Crystal record: Fe2CoPt (I-4m2)

The starting structure is a calculated one from the Alexandria database (agm004222391).

How was it computed?
The geometry is from PBEsol (420 eV cutoff) under symmetry constraints. Single-point runs followed with the hybrid HSE06. Values from the machine-learned potential SevenNet-l3i5 follow a separate relaxation.

Computing times, on virtual CPUs of a shared AMD EPYC server
Method | k-points | One run
PBEsol | 13×13×13 | 98 s on 1 CPU
r2SCAN | 13×13×13 | 66 s on 1 CPU
HSE06 | 12×12×12 | 56 s on 16 CPUs
HISS | 12×12×12 | 71 s on 16 CPUs
SevenNet-l3i5 | n/a | under 1 s on 1 CPU
PBEsol+DMFT (w2dynamics) | 10×10×10 | not given
One run is the wall time to compute the 4-atom cell from scratch, at fixed geometry with those k-points, plus any analysis of its bands, orbitals and charges, which differs between methods. DMFT's k-points and times are for primitive cells, which can have fewer atoms, and one run covers its bands and all the iterations of its loop.

HSE06 tends to make a metal's bands too wide and its moments too large, so a GGA is often nearer to measurement. The density of states is a broadened average over interpolated bands, and can be 20% or more from the value at the Fermi level itself. Bulk Fe2CoPt was computed with parallel spins. At its relaxed geometry under PBEsol, one antiparallel start ends about 60 meV per magnetic atom higher, and no other order was tried.

Where are the atoms?
The crystal is tetragonal (I-4m2). Its primitive cell in POSCAR format:
Fe2CoPt
1.0
1.8085 1.8085 3.723
-1.8085 -1.8085 3.723
1.8085 -1.8085 -3.723
Fe Co Pt
2 1 1
Direct
0 0 0
0.75 0.25 0.5
0.5 0.5 0
0.25 0.75 0.5

What does the calculation predict?
Property | Method and value
Formation energy (eV/atom) | PBEsol gives −0.057, SevenNet-l3i5 gives −0.176
Spin moment per atom (μB) | PBEsol gives 1.80, HSE06 gives 2.17
Volume per atom (Å³) | PBEsol gives 12.18, SevenNet-l3i5 gives 12.46
Bulk modulus (GPa) | PBEsol gives 214
Density of states at E_F (states/eV per atom) | PBEsol gives 0.96, HSE06 gives 0.51
Shear modulus (GPa) | PBEsol gives 68

It has no band gap in PBEsol, and the states at the Fermi level are mainly Fe d and Co d. It has none in HSE06 or HISS either. The force field EAM has no result, as it relaxes the parent to another structure. Dynamical mean-field theory (PBEsol+DMFT in w2dynamics; U = 7.3 eV and J = 0.88 eV on Co d; U = 6.6 eV and J = 0.82 eV on Fe d) describes the paramagnet at 600 K. Such results depend on U and J. The paramagnet is a bad metal, in which d electrons of Fe scatter too strongly to form quasiparticles, so it has no mass enhancement. It has unscreened d moments of up to 2.1 μB.

What is known of its stability?
At 0 K, PBEsol finds no imaginary vibration at the zone centre, though r2SCAN in a DFT program finds it unstable against strain.